Relaxed structures: Mn2IrO4

The Mn and Ir atoms of Mn2IrO4 were arranged in different patterns on the sites that they share. All patterns used one cell of 14 atoms with 6 of these sites, and the atoms and the lattice relaxed.

Mn2IrO4 (Imma), Imma order with 62% unlike pairs, spin-polarized, not the ground state, unstable to distortion according to a learned potential, relaxed in PBEsol:
{"group": "Imma", "cell": {"a": 5.686, "b": 8.009, "c": 6.777}, "sites": [["Ir", "4a", 0, 0, 0], ["Mn", "4b", 0, 0, 0.5], ["Mn", "4c", 0.25, 0.25, 0.25], ["O", "4e", 0, 0.25, 0.0617], ["O", "4e", 0, 0.25, 0.4464], ["O", "8g", 0.25, 0.0124, 0.25]]}

Mn2IrO4 (P2/m), spin-polarized, relaxed in PBEsol:
{"group": "P2/m", "cell": {"a": 4.968, "b": 3.037, "c": 5.297, "beta": 109.12}, "sites": [["Ir", "1c", 0, 0, 0.5], ["Mn", "1d", 0.5, 0, 0], ["Mn", "1h", 0.5, 0.5, 0.5], ["O", "2m", 0.2883, 0, 0.2914], ["O", "2n", 0.2237, 0.5, 0.7495]]}

Mn2IrO4 (Imma), Imma order with 46% unlike pairs, spin-polarized, not the ground state, relaxed in r2SCAN:
{"group": "Imma", "cell": {"a": 5.798, "b": 6.403, "c": 8.437}, "sites": [["Ir", "4b", 0, 0, 0.5], ["Mn", "4a", 0, 0, 0], ["Mn", "4c", 0.25, 0.25, 0.25], ["O", "8h", 0, 0.0481, 0.2544], ["O", "8i", 0.2341, 0.25, 0.5082]]}

Mn2IrO4 (Imma), Imma order with 46% unlike pairs, spin-polarized, not the ground state, relaxed in PBEsol:
{"group": "Imma", "cell": {"a": 5.725, "b": 6.412, "c": 8.295}, "sites": [["Ir", "4b", 0, 0, 0.5], ["Mn", "4a", 0, 0, 0], ["Mn", "4c", 0.25, 0.25, 0.25], ["O", "8h", 0, 0.0479, 0.2524], ["O", "8i", 0.2321, 0.25, 0.5163]]}
